Computed properties of Sr3Au2Sn (P4/mmm)

The starting structure is a calculated one from the Alexandria database (agm005778351).

How was it computed?
We optimised the atoms and lattice with plane-wave PBEsol, keeping the symmetry. We then ran the hybrid HSE06 on the result. For comparison we relaxed it with the machine-learned potential PET-OMat-S and r2SCAN.

Computing times, on virtual CPUs of a shared Intel Xeon server
Method | k-points | One run
PBEsol | 10×10×3 | 2.4 min on 1 CPU
r2SCAN | 10×10×3 | 3.1 min on 1 CPU
HSE06 | 10×10×3 | 2.4 min on 6 CPUs
HSE12 | 10×10×3 | 5.2 min on 6 CPUs
PET-OMat-S | n/a | under 1 s on 1 CPU
One run is the wall time to compute the 6-atom cell from scratch, at fixed geometry with those k-points, plus any analysis of its bands, orbitals and charges, which differs between methods.

HSE06 tends to make a metal's bands too wide and its moments too large, so a GGA is often nearer to measurement. The density of states is a broadened average over interpolated bands, and can be 20% or more from the value at the Fermi level itself.

What does the calculation predict?
Formation energy (eV/atom): PBEsol gives −0.678, PET-OMat-S gives −0.699, r2SCAN gives −0.750
Volume per atom (Å³): PBEsol gives 28.10, PET-OMat-S gives 29.97, r2SCAN gives 29.30
Bulk modulus (GPa): PBEsol gives 43, PET-OMat-S gives 34, r2SCAN gives 41
Density of states at E_F (states/eV per atom): PBEsol gives 0.53, HSE06 gives 0.47, r2SCAN gives 0.53
Shear modulus (GPa): PBEsol gives 22, PET-OMat-S gives 14, r2SCAN gives 21
Debye temperature from elasticity (K): PBEsol gives 187, PET-OMat-S gives 151, r2SCAN gives 183
Highest phonon at Γ (cm⁻¹): PBEsol gives 140, PET-OMat-S gives 128, r2SCAN gives 136

It has no band gap in PBEsol. It has none in HSE06 or HSE12 either.

What is known of its stability?
At 0 K, PBEsol finds no imaginary vibration at the zone centre, though PET-OMat-S finds a vibration that is very soft or unstable.

Where are the atoms?
The crystal is tetragonal (P4/mmm). Its primitive cell in POSCAR format:
Sr3Au2Sn
1.0
3.7881 0 0
0 3.7881 0
0 0 11.7509
Sr Sn Au
3 1 2
Direct
0 0 0
0 0 0.3183
0 0 0.6817
0.5 0.5 0.5
0.5 0.5 0.1591
0.5 0.5 0.8409